Relaxed structures: B3N2As

In B3N2As, one As atom in 8 (site 2 of 2) was replaced by Ge or Te. All runs used one cell of 48 atoms, in which the atoms and the lattice relaxed.

B3N2As (P3m1), relaxed in HSE12s:
{"group": "P3m1", "cell": {"a": 2.825, "c": 14.117}, "sites": [["As", "1b", "1/3", "2/3", 0.6137], ["As", "1c", "2/3", "1/3", 0.9693], ["B", "1a", 0, 0, 0.1802], ["B", "1a", 0, 0, 0.6797], ["B", "1b", "1/3", "2/3", 0.0362], ["B", "1b", "1/3", "2/3", 0.4676], ["B", "1c", "2/3", "1/3", 0.3242], ["B", "1c", "2/3", "1/3", 0.8228], ["N", "1a", 0, 0, 0.2889], ["N", "1a", 0, 0, 0.7893], ["N", "1b", "1/3", "2/3", 0.1448], ["N", "1c", "2/3", "1/3", 0.4333]]}

B3N2As (P3m1), relaxed in HSE06:
{"group": "P3m1", "cell": {"a": 2.835, "c": 14.146}, "sites": [["As", "1a", 0, 0, 0.6138], ["As", "1b", "1/3", "2/3", 0.9691], ["B", "1a", 0, 0, 0.0359], ["B", "1a", 0, 0, 0.4679], ["B", "1b", "1/3", "2/3", 0.3243], ["B", "1b", "1/3", "2/3", 0.8228], ["B", "1c", "2/3", "1/3", 0.1801], ["B", "1c", "2/3", "1/3", 0.6796], ["N", "1a", 0, 0, 0.1447], ["N", "1b", "1/3", "2/3", 0.4335], ["N", "1c", "2/3", "1/3", 0.2889], ["N", "1c", "2/3", "1/3", 0.7893]]}

Ge substituting for As (site 2 of 2) in B3N2As (P3m1), 1 in 8, relaxed in r2SCAN:
{"group": "P3m1", "cell": {"a": 5.667, "c": 14.26}, "sites": [["As", "1c", "2/3", "1/3", 0.0304], ["As", "3d", 0.1667, 0.3335, 0.0306], ["As", "3d", 0.5004, 0.0009, 0.3861], ["B", "1a", 0, 0, 0.5324], ["B", "1a", 0, 0, 0.9639], ["B", "1b", "1/3", "2/3", 0.3192], ["B", "1b", "1/3", "2/3", 0.8201], ["B", "1c", "2/3", "1/3", 0.1755], ["B", "1c", "2/3", "1/3", 0.676], ["B", "3d", 0, 0.5, 0.9639], ["B", "3d", 0.0021, 0.501, 0.5331], ["B", "3d", 0.1663, 0.3325, 0.176], ["B", "3d", 0.1672, 0.3344, 0.6762], ["B", "3d", 0.3305, 0.1652, 0.3181], ["B", "3d", 0.3335, 0.1667, 0.8198], ["Ge", "1a", 0, 0, 0.3907], ["N", "1a", 0, 0, 0.8556], ["N", "1b", "1/3", "2/3", 0.2102], ["N", "1b", "1/3", "2/3", 0.7125], ["N", "1c", "2/3", "1/3", 0.5673], ["N", "3d", 0.1679, 0.3359, 0.5681], ["N", "3d", 0.3337, 0.1668, 0.2095], ["N", "3d", 0.3337, 0.1668, 0.7118], ["N", "3d", 0.5, 0, 0.8557]]}

Ge substituting for As (site 2 of 2) in B3N2As (P3m1), 1 in 8, relaxed in PBEsol:
{"group": "P3m1", "cell": {"a": 5.578, "c": 14.434}, "sites": [["As", "1c", "2/3", "1/3", 0.0317], ["As", "3d", 0, 0.5, 0.3887], ["As", "3d", 0.1667, 0.3335, 0.0319], ["B", "1a", 0, 0, 0.5351], ["B", "1a", 0, 0, 0.9596], ["B", "1b", "1/3", "2/3", 0.3176], ["B", "1b", "1/3", "2/3", 0.8187], ["B", "1c", "2/3", "1/3", 0.1774], ["B", "1c", "2/3", "1/3", 0.6763], ["B", "3d", 0.0001, 0.5001, 0.9596], ["B", "3d", 0.0012, 0.5006, 0.5356], ["B", "3d", 0.1667, 0.3333, 0.178], ["B", "3d", 0.1672, 0.3343, 0.6766], ["B", "3d", 0.3304, 0.1652, 0.316], ["B", "3d", 0.3335, 0.1667, 0.8185], ["Ge", "1a", 0, 0, 0.3941], ["N", "1a", 0, 0, 0.8536], ["N", "1b", "1/3", "2/3", 0.2101], ["N", "1b", "1/3", "2/3", 0.712], ["N", "1c", "2/3", "1/3", 0.5683], ["N", "3d", 0.1676, 0.3352, 0.5692], ["N", "3d", 0.3336, 0.1668, 0.2092], ["N", "3d", 0.3336, 0.1668, 0.7115], ["N", "3d", 0.5, 0.0001, 0.8537]]}

Ge substituting for As (site 2 of 2) in B3N2As (P3m1), 1 in 8, relaxed in HSE12s:
{"group": "P3m1", "cell": {"a": 5.618, "c": 14.204}, "sites": [["As", "1c", "2/3", "1/3", 0.0302], ["As", "3d", 0.1667, 0.3335, 0.0304], ["As", "3d", 0.5004, 0.0009, 0.3863], ["B", "1a", 0, 0, 0.5338], ["B", "1a", 0, 0, 0.9631], ["B", "1b", "1/3", "2/3", 0.3184], ["B", "1b", "1/3", "2/3", 0.8202], ["B", "1c", "2/3", "1/3", 0.1759], ["B", "1c", "2/3", "1/3", 0.6764], ["B", "3d", 0.0018, 0.5009, 0.534], ["B", "3d", 0.1663, 0.3325, 0.1762], ["B", "3d", 0.1672, 0.3344, 0.6767], ["B", "3d", 0.33, 0.165, 0.3173], ["B", "3d", 0.3335, 0.1668, 0.8199], ["B", "3d", 0.5, 0, 0.9631], ["Ge", "1a", 0, 0, 0.3915], ["N", "1a", 0, 0, 0.8552], ["N", "1b", "1/3", "2/3", 0.21], ["N", "1b", "1/3", "2/3", 0.7124], ["N", "1c", "2/3", "1/3", 0.5676], ["N", "3d", 0.1678, 0.3357, 0.5684], ["N", "3d", 0.3336, 0.1668, 0.2092], ["N", "3d", 0.3337, 0.1668, 0.7118], ["N", "3d", 0.5, 0.0001, 0.8552]]}

Ge substituting for As (site 2 of 2) in B3N2As (P3m1), 1 in 8, relaxed in HSE06:
{"group": "P3m1", "cell": {"a": 5.636, "c": 14.241}, "sites": [["As", "1c", "2/3", "1/3", 0.0304], ["As", "3d", 0.1667, 0.3335, 0.0305], ["As", "3d", 0.5005, 0.001, 0.3863], ["B", "1a", 0, 0, 0.5335], ["B", "1a", 0, 0, 0.9632], ["B", "1b", "1/3", "2/3", 0.3186], ["B", "1b", "1/3", "2/3", 0.8202], ["B", "1c", "2/3", "1/3", 0.1759], ["B", "1c", "2/3", "1/3", 0.6763], ["B", "3d", 0.0018, 0.5009, 0.5338], ["B", "3d", 0.1663, 0.3326, 0.1762], ["B", "3d", 0.1672, 0.3344, 0.6766], ["B", "3d", 0.3298, 0.1649, 0.3175], ["B", "3d", 0.3335, 0.1668, 0.8199], ["B", "3d", 0.5, 0.0001, 0.9632], ["Ge", "1a", 0, 0, 0.3915], ["N", "1a", 0, 0, 0.8552], ["N", "1b", "1/3", "2/3", 0.21], ["N", "1b", "1/3", "2/3", 0.7124], ["N", "1c", "2/3", "1/3", 0.5674], ["N", "3d", 0.1678, 0.3357, 0.5683], ["N", "3d", 0.3336, 0.1668, 0.2092], ["N", "3d", 0.3337, 0.1668, 0.7117], ["N", "3d", 0.5, 0.0001, 0.8553]]}

Te substituting for As (site 2 of 2) in B3N2As (P3m1), 1 in 8, relaxed in r2SCAN:
{"group": "P3m1", "cell": {"a": 5.471, "c": 17.676}, "sites": [["As", "1c", "2/3", "1/3", 0.0066], ["As", "3d", 0.0075, 0.5037, 0.3213], ["As", "3d", 0.1668, 0.3336, 0.0112], ["B", "1a", 0, 0, 0.5974], ["B", "1a", 0, 0, 0.9513], ["B", "1b", "1/3", "2/3", 0.2494], ["B", "1b", "1/3", "2/3", 0.8347], ["B", "1c", "2/3", "1/3", 0.1245], ["B", "1c", "2/3", "1/3", 0.7181], ["B", "3d", 0.0018, 0.5009, 0.6094], ["B", "3d", 0.0042, 0.5021, 0.9503], ["B", "3d", 0.166, 0.3321, 0.1338], ["B", "3d", 0.1676, 0.3352, 0.7183], ["B", "3d", 0.3332, 0.1666, 0.835], ["B", "3d", 0.4559, 0.228, 0.2381], ["N", "1a", 0, 0, 0.8646], ["N", "1b", "1/3", "2/3", 0.1603], ["N", "1b", "1/3", "2/3", 0.7479], ["N", "1c", "2/3", "1/3", 0.627], ["N", "3d", 0.0013, 0.5006, 0.8641], ["N", "3d", 0.1689, 0.3377, 0.63], ["N", "3d", 0.3333, 0.1667, 0.7476], ["N", "3d", 0.3352, 0.1676, 0.1553], ["Te", "1a", 0, 0, 0.475]]}

Te substituting for As (site 2 of 2) in B3N2As (P3m1), 1 in 8, relaxed in PBEsol:
{"group": "P3m1", "cell": {"a": 5.381, "c": 17.519}, "sites": [["As", "1c", "2/3", "1/3", 0.0084], ["As", "3d", 0.0046, 0.5023, 0.3343], ["As", "3d", 0.1662, 0.3325, 0.0165], ["B", "1a", 0, 0, 0.5919], ["B", "1a", 0, 0, 0.9469], ["B", "1b", "1/3", "2/3", 0.2572], ["B", "1b", "1/3", "2/3", 0.8304], ["B", "1c", "2/3", "1/3", 0.1288], ["B", "1c", "2/3", "1/3", 0.7129], ["B", "3d", 0.0007, 0.5004, 0.6036], ["B", "3d", 0.0104, 0.5052, 0.9467], ["B", "3d", 0.166, 0.332, 0.1427], ["B", "3d", 0.1674, 0.3347, 0.713], ["B", "3d", 0.3337, 0.1669, 0.831], ["B", "3d", 0.4533, 0.2267, 0.246], ["N", "1a", 0, 0, 0.8602], ["N", "1b", "1/3", "2/3", 0.1683], ["N", "1b", "1/3", "2/3", 0.7422], ["N", "1c", "2/3", "1/3", 0.6199], ["N", "3d", 0.0014, 0.5007, 0.8599], ["N", "3d", 0.1681, 0.3361, 0.6231], ["N", "3d", 0.3333, 0.1666, 0.7421], ["N", "3d", 0.335, 0.1675, 0.1628], ["Te", "1a", 0, 0, 0.4674]]}

Te substituting for As (site 2 of 2) in B3N2As (P3m1), 1 in 8, relaxed in HSE12s:
{"group": "P3m1", "cell": {"a": 5.425, "c": 17.577}, "sites": [["As", "1c", "2/3", "1/3", 0.0063], ["As", "3d", 0.0066, 0.5033, 0.3221], ["As", "3d", 0.1668, 0.3337, 0.0115], ["B", "1a", 0, 0, 0.5966], ["B", "1a", 0, 0, 0.9507], ["B", "1b", "1/3", "2/3", 0.2499], ["B", "1b", "1/3", "2/3", 0.8344], ["B", "1c", "2/3", "1/3", 0.125], ["B", "1c", "2/3", "1/3", 0.7182], ["B", "3d", 0.0016, 0.5008, 0.6109], ["B", "3d", 0.0049, 0.5024, 0.9496], ["B", "3d", 0.1662, 0.3325, 0.1344], ["B", "3d", 0.1676, 0.3352, 0.7182], ["B", "3d", 0.3331, 0.1665, 0.8349], ["B", "3d", 0.4556, 0.2278, 0.2381], ["N", "1a", 0, 0, 0.8641], ["N", "1b", "1/3", "2/3", 0.1607], ["N", "1b", "1/3", "2/3", 0.7473], ["N", "1c", "2/3", "1/3", 0.6266], ["N", "3d", 0.0014, 0.5007, 0.8634], ["N", "3d", 0.1688, 0.3377, 0.6295], ["N", "3d", 0.3332, 0.1666, 0.7471], ["N", "3d", 0.3355, 0.1677, 0.1555], ["Te", "1a", 0, 0, 0.474]]}

Te substituting for As (site 2 of 2) in B3N2As (P3m1), 1 in 8, relaxed in HSE06:
{"group": "P3m1", "cell": {"a": 5.444, "c": 17.617}, "sites": [["As", "1c", "2/3", "1/3", 0.0065], ["As", "3d", 0.0067, 0.5034, 0.322], ["As", "3d", 0.1668, 0.3337, 0.0116], ["B", "1a", 0, 0, 0.5965], ["B", "1a", 0, 0, 0.9508], ["B", "1b", "1/3", "2/3", 0.2501], ["B", "1b", "1/3", "2/3", 0.8343], ["B", "1c", "2/3", "1/3", 0.1252], ["B", "1c", "2/3", "1/3", 0.7181], ["B", "3d", 0.0012, 0.5006, 0.6109], ["B", "3d", 0.0047, 0.5024, 0.9497], ["B", "3d", 0.1663, 0.3326, 0.1344], ["B", "3d", 0.1676, 0.3352, 0.7181], ["B", "3d", 0.3331, 0.1666, 0.8348], ["B", "3d", 0.4562, 0.2281, 0.2382], ["N", "1a", 0, 0, 0.8642], ["N", "1b", "1/3", "2/3", 0.1606], ["N", "1b", "1/3", "2/3", 0.7473], ["N", "1c", "2/3", "1/3", 0.6265], ["N", "3d", 0.0014, 0.5007, 0.8635], ["N", "3d", 0.1687, 0.3375, 0.6294], ["N", "3d", 0.3331, 0.1665, 0.7471], ["N", "3d", 0.3355, 0.1678, 0.1555], ["Te", "1a", 0, 0, 0.474]]}
